Relaxed structures: Sn2Si3

Hydrostatic pressure was applied to Sn2Si3. The atoms and the lattice relaxed at each pressure.

Sn2Si3 (Imm2), relaxed in r2SCAN+SOC:
{"group": "Imm2", "cell": {"a": 4.139, "b": 4.172, "c": 29.588}, "sites": [["Si", "2a", 0, 0, 0.2409], ["Si", "2a", 0, 0, 0.4485], ["Si", "2a", 0, 0, 0.6554], ["Si", "2a", 0, 0, 0.8448], ["Si", "2b", 0, 0.5, 0.1125], ["Si", "2b", 0, 0.5, 0.6982], ["Sn", "2a", 0, 0, 0.0612], ["Sn", "2b", 0, 0.5, 0.2928], ["Sn", "2b", 0, 0.5, 0.4994], ["Sn", "2b", 0, 0.5, 0.8963]]}

Sn2Si3 (Imm2), relaxed in HSE06:
{"group": "Imm2", "cell": {"a": 4.138, "b": 4.163, "c": 29.579}, "sites": [["Si", "2a", 0, 0, 0.1121], ["Si", "2a", 0, 0, 0.6982], ["Si", "2b", 0, 0.5, 0.2412], ["Si", "2b", 0, 0.5, 0.4485], ["Si", "2b", 0, 0.5, 0.6551], ["Si", "2b", 0, 0.5, 0.845], ["Sn", "2a", 0, 0, 0.2932], ["Sn", "2a", 0, 0, 0.4995], ["Sn", "2a", 0, 0, 0.8965], ["Sn", "2b", 0, 0.5, 0.0607]]}

Sn2Si3 (Imm2), relaxed in HISS:
{"group": "Imm2", "cell": {"a": 4.118, "b": 4.143, "c": 29.436}, "sites": [["Si", "2a", 0, 0, 0.1118], ["Si", "2a", 0, 0, 0.6983], ["Si", "2b", 0, 0.5, 0.2415], ["Si", "2b", 0, 0.5, 0.4485], ["Si", "2b", 0, 0.5, 0.655], ["Si", "2b", 0, 0.5, 0.8451], ["Sn", "2a", 0, 0, 0.2934], ["Sn", "2a", 0, 0, 0.4994], ["Sn", "2a", 0, 0, 0.8966], ["Sn", "2b", 0, 0.5, 0.0605]]}

Sn2Si3 (Imm2), at 1.5 GPa, relaxed in r2SCAN:
{"group": "Imm2", "cell": {"a": 4.111, "b": 4.146, "c": 29.381}, "sites": [["Si", "2a", 0, 0, 0.1127], ["Si", "2a", 0, 0, 0.6981], ["Si", "2b", 0, 0.5, 0.2408], ["Si", "2b", 0, 0.5, 0.4486], ["Si", "2b", 0, 0.5, 0.6554], ["Si", "2b", 0, 0.5, 0.8447], ["Sn", "2a", 0, 0, 0.2927], ["Sn", "2a", 0, 0, 0.4994], ["Sn", "2a", 0, 0, 0.8962], ["Sn", "2b", 0, 0.5, 0.0614]]}

Sn2Si3 (Imm2), at 1.5 GPa, relaxed in PBEsol:
{"group": "Imm2", "cell": {"a": 4.094, "b": 4.14, "c": 29.215}, "sites": [["Si", "2a", 0, 0, 0.1132], ["Si", "2a", 0, 0, 0.6979], ["Si", "2b", 0, 0.5, 0.2404], ["Si", "2b", 0, 0.5, 0.4486], ["Si", "2b", 0, 0.5, 0.6558], ["Si", "2b", 0, 0.5, 0.8445], ["Sn", "2a", 0, 0, 0.2922], ["Sn", "2a", 0, 0, 0.4995], ["Sn", "2a", 0, 0, 0.8959], ["Sn", "2b", 0, 0.5, 0.062]]}

Sn2Si3 (Imm2), at 1.5 GPa, relaxed in HSE06:
{"group": "Imm2", "cell": {"a": 4.11, "b": 4.135, "c": 29.38}, "sites": [["Si", "2a", 0, 0, 0.1123], ["Si", "2a", 0, 0, 0.6982], ["Si", "2b", 0, 0.5, 0.2411], ["Si", "2b", 0, 0.5, 0.4485], ["Si", "2b", 0, 0.5, 0.6552], ["Si", "2b", 0, 0.5, 0.8449], ["Sn", "2a", 0, 0, 0.2931], ["Sn", "2a", 0, 0, 0.4995], ["Sn", "2a", 0, 0, 0.8965], ["Sn", "2b", 0, 0.5, 0.0608]]}

Sn2Si3 (Imm2), at 1.5 GPa, relaxed in HISS:
{"group": "Imm2", "cell": {"a": 4.095, "b": 4.117, "c": 29.249}, "sites": [["Si", "2a", 0, 0, 0.1119], ["Si", "2a", 0, 0, 0.6983], ["Si", "2b", 0, 0.5, 0.2413], ["Si", "2b", 0, 0.5, 0.4485], ["Si", "2b", 0, 0.5, 0.655], ["Si", "2b", 0, 0.5, 0.8451], ["Sn", "2a", 0, 0, 0.2933], ["Sn", "2a", 0, 0, 0.4995], ["Sn", "2a", 0, 0, 0.8966], ["Sn", "2b", 0, 0.5, 0.0605]]}

Sn2Si3 (Imm2), at 3 GPa, relaxed in r2SCAN:
{"group": "Imm2", "cell": {"a": 4.083, "b": 4.122, "c": 29.189}, "sites": [["Si", "2a", 0, 0, 0.1128], ["Si", "2a", 0, 0, 0.6981], ["Si", "2b", 0, 0.5, 0.2406], ["Si", "2b", 0, 0.5, 0.4486], ["Si", "2b", 0, 0.5, 0.6555], ["Si", "2b", 0, 0.5, 0.8447], ["Sn", "2a", 0, 0, 0.2926], ["Sn", "2a", 0, 0, 0.4994], ["Sn", "2a", 0, 0, 0.8961], ["Sn", "2b", 0, 0.5, 0.0615]]}

Sn2Si3 (Imm2), at 3 GPa, relaxed in PBEsol:
{"group": "Imm2", "cell": {"a": 4.066, "b": 4.115, "c": 29.02}, "sites": [["Si", "2a", 0, 0, 0.2403], ["Si", "2a", 0, 0, 0.4487], ["Si", "2a", 0, 0, 0.6558], ["Si", "2a", 0, 0, 0.8445], ["Si", "2b", 0, 0.5, 0.1133], ["Si", "2b", 0, 0.5, 0.6979], ["Sn", "2a", 0, 0, 0.0621], ["Sn", "2b", 0, 0.5, 0.2921], ["Sn", "2b", 0, 0.5, 0.4995], ["Sn", "2b", 0, 0.5, 0.8959]]}

Sn2Si3 (Imm2), at 3 GPa, relaxed in HSE06:
{"group": "Imm2", "cell": {"a": 4.084, "b": 4.11, "c": 29.195}, "sites": [["Si", "2a", 0, 0, 0.241], ["Si", "2a", 0, 0, 0.4485], ["Si", "2a", 0, 0, 0.6552], ["Si", "2a", 0, 0, 0.8449], ["Si", "2b", 0, 0.5, 0.1124], ["Si", "2b", 0, 0.5, 0.6982], ["Sn", "2a", 0, 0, 0.061], ["Sn", "2b", 0, 0.5, 0.293], ["Sn", "2b", 0, 0.5, 0.4995], ["Sn", "2b", 0, 0.5, 0.8964]]}

Sn2Si3 (Imm2), at 3 GPa, relaxed in HISS:
{"group": "Imm2", "cell": {"a": 4.071, "b": 4.093, "c": 29.081}, "sites": [["Si", "2a", 0, 0, 0.112], ["Si", "2a", 0, 0, 0.6983], ["Si", "2b", 0, 0.5, 0.2412], ["Si", "2b", 0, 0.5, 0.4485], ["Si", "2b", 0, 0.5, 0.655], ["Si", "2b", 0, 0.5, 0.845], ["Sn", "2a", 0, 0, 0.2933], ["Sn", "2a", 0, 0, 0.4995], ["Sn", "2a", 0, 0, 0.8966], ["Sn", "2b", 0, 0.5, 0.0606]]}

Sn2Si3 (Imm2), at 4.5 GPa, relaxed in r2SCAN:
{"group": "Imm2", "cell": {"a": 4.058, "b": 4.099, "c": 29.016}, "sites": [["Si", "2a", 0, 0, 0.2405], ["Si", "2a", 0, 0, 0.4486], ["Si", "2a", 0, 0, 0.6556], ["Si", "2a", 0, 0, 0.8447], ["Si", "2b", 0, 0.5, 0.1129], ["Si", "2b", 0, 0.5, 0.698], ["Sn", "2a", 0, 0, 0.0617], ["Sn", "2b", 0, 0.5, 0.2924], ["Sn", "2b", 0, 0.5, 0.4994], ["Sn", "2b", 0, 0.5, 0.8961]]}

Sn2Si3 (Imm2), at 4.5 GPa, relaxed in PBEsol:
{"group": "Imm2", "cell": {"a": 4.04, "b": 4.093, "c": 28.842}, "sites": [["Si", "2a", 0, 0, 0.2402], ["Si", "2a", 0, 0, 0.4487], ["Si", "2a", 0, 0, 0.6559], ["Si", "2a", 0, 0, 0.8444], ["Si", "2b", 0, 0.5, 0.1134], ["Si", "2b", 0, 0.5, 0.6978], ["Sn", "2a", 0, 0, 0.0623], ["Sn", "2b", 0, 0.5, 0.292], ["Sn", "2b", 0, 0.5, 0.4995], ["Sn", "2b", 0, 0.5, 0.8959]]}

Sn2Si3 (Imm2), at 4.5 GPa, relaxed in HSE06:
{"group": "Imm2", "cell": {"a": 4.06, "b": 4.087, "c": 29.024}, "sites": [["Si", "2a", 0, 0, 0.2408], ["Si", "2a", 0, 0, 0.4485], ["Si", "2a", 0, 0, 0.6553], ["Si", "2a", 0, 0, 0.8448], ["Si", "2b", 0, 0.5, 0.1125], ["Si", "2b", 0, 0.5, 0.6981], ["Sn", "2a", 0, 0, 0.0611], ["Sn", "2b", 0, 0.5, 0.2929], ["Sn", "2b", 0, 0.5, 0.4995], ["Sn", "2b", 0, 0.5, 0.8964]]}

Sn2Si3 (Imm2), at 4.5 GPa, relaxed in HISS:
{"group": "Imm2", "cell": {"a": 4.049, "b": 4.071, "c": 28.922}, "sites": [["Si", "2a", 0, 0, 0.2411], ["Si", "2a", 0, 0, 0.4485], ["Si", "2a", 0, 0, 0.6551], ["Si", "2a", 0, 0, 0.845], ["Si", "2b", 0, 0.5, 0.1121], ["Si", "2b", 0, 0.5, 0.6982], ["Sn", "2a", 0, 0, 0.0607], ["Sn", "2b", 0, 0.5, 0.2932], ["Sn", "2b", 0, 0.5, 0.4995], ["Sn", "2b", 0, 0.5, 0.8966]]}

Sn2Si3 (Imm2), at 6 GPa, relaxed in r2SCAN:
{"group": "Imm2", "cell": {"a": 4.033, "b": 4.078, "c": 28.86}, "sites": [["Si", "2a", 0, 0, 0.2405], ["Si", "2a", 0, 0, 0.4487], ["Si", "2a", 0, 0, 0.6556], ["Si", "2a", 0, 0, 0.8446], ["Si", "2b", 0, 0.5, 0.113], ["Si", "2b", 0, 0.5, 0.698], ["Sn", "2a", 0, 0, 0.0618], ["Sn", "2b", 0, 0.5, 0.2923], ["Sn", "2b", 0, 0.5, 0.4994], ["Sn", "2b", 0, 0.5, 0.896]]}

Sn2Si3 (Imm2), at 6 GPa, relaxed in PBEsol:
{"group": "Imm2", "cell": {"a": 4.015, "b": 4.073, "c": 28.673}, "sites": [["Si", "2a", 0, 0, 0.2401], ["Si", "2a", 0, 0, 0.4487], ["Si", "2a", 0, 0, 0.656], ["Si", "2a", 0, 0, 0.8444], ["Si", "2b", 0, 0.5, 0.1136], ["Si", "2b", 0, 0.5, 0.6977], ["Sn", "2a", 0, 0, 0.0624], ["Sn", "2b", 0, 0.5, 0.2918], ["Sn", "2b", 0, 0.5, 0.4994], ["Sn", "2b", 0, 0.5, 0.8958]]}

Sn2Si3 (Imm2), at 6 GPa, relaxed in r2SCAN+SOC:
{"group": "Imm2", "cell": {"a": 4.033, "b": 4.077, "c": 28.85}, "sites": [["Si", "2a", 0, 0, 0.2405], ["Si", "2a", 0, 0, 0.4486], ["Si", "2a", 0, 0, 0.6556], ["Si", "2a", 0, 0, 0.8446], ["Si", "2b", 0, 0.5, 0.113], ["Si", "2b", 0, 0.5, 0.698], ["Sn", "2a", 0, 0, 0.0618], ["Sn", "2b", 0, 0.5, 0.2924], ["Sn", "2b", 0, 0.5, 0.4994], ["Sn", "2b", 0, 0.5, 0.8961]]}

Sn2Si3 (Imm2), at 6 GPa, relaxed in HSE06:
{"group": "Imm2", "cell": {"a": 4.036, "b": 4.066, "c": 28.864}, "sites": [["Si", "2a", 0, 0, 0.1126], ["Si", "2a", 0, 0, 0.6981], ["Si", "2b", 0, 0.5, 0.2407], ["Si", "2b", 0, 0.5, 0.4486], ["Si", "2b", 0, 0.5, 0.6554], ["Si", "2b", 0, 0.5, 0.8448], ["Sn", "2a", 0, 0, 0.2928], ["Sn", "2a", 0, 0, 0.4995], ["Sn", "2a", 0, 0, 0.8963], ["Sn", "2b", 0, 0.5, 0.0612]]}

Sn2Si3 (Imm2), at 6 GPa, relaxed in HISS:
{"group": "Imm2", "cell": {"a": 4.028, "b": 4.051, "c": 28.776}, "sites": [["Si", "2a", 0, 0, 0.2411], ["Si", "2a", 0, 0, 0.4485], ["Si", "2a", 0, 0, 0.6551], ["Si", "2a", 0, 0, 0.845], ["Si", "2b", 0, 0.5, 0.1122], ["Si", "2b", 0, 0.5, 0.6982], ["Sn", "2a", 0, 0, 0.0608], ["Sn", "2b", 0, 0.5, 0.2931], ["Sn", "2b", 0, 0.5, 0.4995], ["Sn", "2b", 0, 0.5, 0.8965]]}
